Hexagonal Ni3In2Bi from first principles

The starting structure is that of NiIn (P6/mmm), with 1/3 of the In replaced by Bi in one ordered arrangement.

How was it computed?
r2SCAN: meta-GGA DFT (our DFT code), gave the structure
HSE06: hybrid DFT (our DFT code), relaxed for itself
PBEsol: plane-wave DFT (our DFT code), relaxed for itself
SevenNet-0: machine-learned potential, relaxed for itself

Computing times, on virtual CPUs of a shared AMD EPYC server
Method | k-points | One run
r2SCAN (our DFT code) | 8×8×8 | 56 s on 1 CPU
r2SCAN (VASP) | 8×8×8 | not given
PBEsol (our DFT code) | 8×8×8 | 36 s on 1 CPU
revTPSS (VASP) | 8×8×8 | not given
HSE06 (our DFT code) | 7×7×7 | 46 s on 6 CPUs
HISS (our DFT code) | 7×7×7 | 56 s on 6 CPUs
SevenNet-0 | n/a | under 1 s on 1 CPU
PBEsol+DMFT (w2dynamics) | 10×10×10 | not given
One run is the wall time to compute the 6-atom cell from scratch, at fixed geometry with those k-points, plus any analysis of its bands, orbitals and charges, which differs between methods. DMFT's k-points and times are for primitive cells, which can have fewer atoms, and one run covers its bands and all the iterations of its loop.

The properties listed below are for a state with no moment on Ni. HSE06 tends to make a metal's bands too wide and its moments too large, so a GGA is often nearer to measurement. The density of states is a broadened average over interpolated bands, and can be 20% or more from the value at the Fermi level itself.

Where are the atoms?
The crystal is hexagonal (P-6m2). Its primitive cell in extended XYZ format, in Å:
6
Lattice="5.3147 0 0 -2.6574 4.6027 0 0 0 4.3616" pbc="T T T"
Ni 1.308 3.824 0
Ni -1.308 3.824 0
Ni 0 1.558 0
In 0 3.068 2.181
In 2.657 1.534 0
Bi 0 0 2.181

What does the calculation predict?
Property | r2SCAN | HSE06 | PBEsol | SevenNet-0
Formation energy (eV/atom) | −0.102 | −0.173 | −0.122 | −0.111
Volume per atom (Å³) | 17.78 | 17.68 | 17.51 | 18.36
Bulk modulus (GPa) | n/a | 110 | 114 | 109
Density of states at E_F (states/eV per atom) | 0.42 | 0.24 | 0.44 | n/a
Shear modulus (GPa) | n/a | 47 | 47 | 25
Debye temperature from elasticity (K) | n/a | 283 | 283 | 211
Highest phonon at Γ (cm⁻¹) | 224 | 233 | 230 | 208

It has no band gap in r2SCAN, and the states at the Fermi level are mainly Ni d. It has none in HSE06 or HISS either. With 10×10×11 k-points in place of 8×8×8, r2SCAN gives a density of states at E_F of 0.46 states/eV per atom. Dynamical mean-field theory (PBEsol+DMFT in w2dynamics; U = 8.5 eV and J = 0.93 eV on Ni d) describes the paramagnet at 600 K. Such results depend on U and J. The paramagnet is a Fermi liquid. It has a mass enhancement of 1.3 and no large unscreened d moment.

What is known of its stability?
At 0 K, r2SCAN finds no imaginary vibration at the zone centre.